Relaxed structures: Sn2Ge5Se7

In Sn2Ge5Se7, every Se atom was replaced by S or Te. Each began in the structure of Sn2Ge5Se7, and the atoms and the lattice relaxed within its symmetry.

Sn2Ge5S7 (C2/m), held on the lattice of Sn2Ge5Se7, relaxed in PBEsol (GPAW):
{"group": "C2/m", "cell": {"a": 17.468, "b": 4.01, "c": 9.896, "beta": 112.39}, "sites": [["Ge", "2c", 0, 0, 0.5], ["Ge", "4i", 0.1565, 0, 0.9402], ["Ge", "4i", 0.193, 0.5, 0.6302], ["S", "2a", 0, 0, 0], ["S", "4i", 0.0715, 0.5, 0.702], ["S", "4i", 0.1413, 0, 0.4497], ["S", "4i", 0.2151, 0.5, 0.1229], ["Sn", "4i", 0.0685, 0.5, 0.2134]]}
